Relaxed structures: La3N2S

In La3N2S, a fraction x of the S atoms was replaced by Se. Every composition used one cell of 12 atoms with 2 of these sites, and the atoms and the lattice relaxed.

La3N2S (C2/m), relaxed in r2SCAN (our DFT code):
{"group": "C2/m", "cell": {"a": 6.64, "b": 3.83, "c": 9.792, "beta": 90.01}, "sites": [["La", "2a", 0, 0, 0], ["La", "4i", 0.1669, 0.5, 0.2973], ["N", "4i", 0.1666, 0.5, 0.8373], ["S", "2c", 0, 0, 0.5]]}

La3N2S (C2/m), relaxed in PBEsol (our DFT code):
{"group": "C2/m", "cell": {"a": 6.563, "b": 3.786, "c": 9.687, "beta": 90.01}, "sites": [["La", "2a", 0, 0, 0], ["La", "4i", 0.1669, 0.5, 0.2982], ["N", "4i", 0.1666, 0.5, 0.8375], ["S", "2c", 0, 0, 0.5]]}

La3N2S (C2/m), relaxed in vdW-DF3-opt1 (Quantum ESPRESSO):
{"group": "C2/m", "cell": {"a": 6.587, "b": 3.8, "c": 9.725, "beta": 90.01}, "sites": [["La", "2a", 0, 0, 0], ["La", "4i", 0.1668, 0.5, 0.2981], ["N", "4i", 0.1667, 0.5, 0.8376], ["S", "2c", 0, 0, 0.5]]}

La3N2S (C2/m), relaxed in HSE06 (our DFT code):
{"group": "C2/m", "cell": {"a": 6.613, "b": 3.814, "c": 9.764, "beta": 90.01}, "sites": [["La", "2a", 0, 0, 0], ["La", "4i", 0.1669, 0.5, 0.2972], ["N", "4i", 0.1666, 0.5, 0.8366], ["S", "2c", 0, 0, 0.5]]}

La3N2S (C2/m), relaxed in LDA (CP2K):
{"group": "C2/m", "cell": {"a": 6.553, "b": 3.78, "c": 9.669, "beta": 90.01}, "sites": [["La", "2a", 0, 0, 0], ["La", "4i", 0.1669, 0.5, 0.2986], ["N", "4i", 0.1665, 0.5, 0.8375], ["S", "2c", 0, 0, 0.5]]}

La6N4SeS (C2/m), relaxed in PBEsol (our DFT code):
{"group": "C2/m", "cell": {"a": 20.675, "b": 3.798, "c": 6.584, "beta": 108.54}, "sites": [["La", "4i", 0.1022, 0, 0.4393], ["La", "4i", 0.1041, 0.5, 0.9338], ["La", "4i", 0.2496, 0, 0.252], ["N", "4i", 0.1694, 0.5, 0.3369], ["N", "4i", 0.1699, 0, 0.8358], ["S", "2d", 0, 0.5, 0.5], ["Se", "2a", 0, 0, 0]]}

La6N4SeS (C2/m), relaxed in vdW-DF3-opt1 (Quantum ESPRESSO):
{"group": "C2/m", "cell": {"a": 20.754, "b": 3.812, "c": 6.608, "beta": 108.54}, "sites": [["La", "4i", 0.1023, 0, 0.4393], ["La", "4i", 0.1041, 0.5, 0.9339], ["La", "4i", 0.2497, 0, 0.2519], ["N", "4i", 0.1695, 0.5, 0.3369], ["N", "4i", 0.17, 0, 0.836], ["S", "2d", 0, 0.5, 0.5], ["Se", "2a", 0, 0, 0]]}

La6N4SeS (C2/m), relaxed in HSE06 (our DFT code):
{"group": "C2/m", "cell": {"a": 20.828, "b": 3.827, "c": 6.636, "beta": 108.55}, "sites": [["La", "4i", 0.1026, 0, 0.4395], ["La", "4i", 0.1044, 0.5, 0.9343], ["La", "4i", 0.2497, 0, 0.2524], ["N", "4i", 0.1692, 0.5, 0.3366], ["N", "4i", 0.1693, 0, 0.8351], ["S", "2d", 0, 0.5, 0.5], ["Se", "2a", 0, 0, 0]]}

La6N4SeS (C2/m), relaxed in LDA (CP2K):
{"group": "C2/m", "cell": {"a": 20.62, "b": 3.793, "c": 6.575, "beta": 108.57}, "sites": [["La", "4i", 0.1019, 0, 0.4388], ["La", "4i", 0.1037, 0.5, 0.9336], ["La", "4i", 0.2497, 0, 0.2517], ["N", "4i", 0.1693, 0.5, 0.3366], ["N", "4i", 0.1699, 0, 0.8359], ["S", "2d", 0, 0.5, 0.5], ["Se", "2a", 0, 0, 0]]}

La3N2Se (C2/m), relaxed in r2SCAN (our DFT code):
{"group": "C2/m", "cell": {"a": 6.683, "b": 3.855, "c": 10.011, "beta": 90.0}, "sites": [["La", "2a", 0, 0, 0], ["La", "4i", 0.1669, 0.5, 0.711], ["N", "4i", 0.1665, 0.5, 0.1593], ["Se", "2c", 0, 0, 0.5]]}

La3N2Se (C2/m), relaxed in PBEsol (our DFT code):
{"group": "C2/m", "cell": {"a": 6.601, "b": 3.808, "c": 9.917, "beta": 90.0}, "sites": [["La", "2a", 0, 0, 0], ["La", "4i", 0.1668, 0.5, 0.2895], ["N", "4i", 0.1666, 0.5, 0.8411], ["Se", "2c", 0, 0, 0.5]]}

La3N2Se (C2/m), relaxed in HSE06 (our DFT code):
{"group": "C2/m", "cell": {"a": 6.655, "b": 3.838, "c": 9.985, "beta": 90.0}, "sites": [["La", "2a", 0, 0, 0], ["La", "4i", 0.1669, 0.5, 0.711], ["N", "4i", 0.1665, 0.5, 0.1597], ["Se", "2c", 0, 0, 0.5]]}
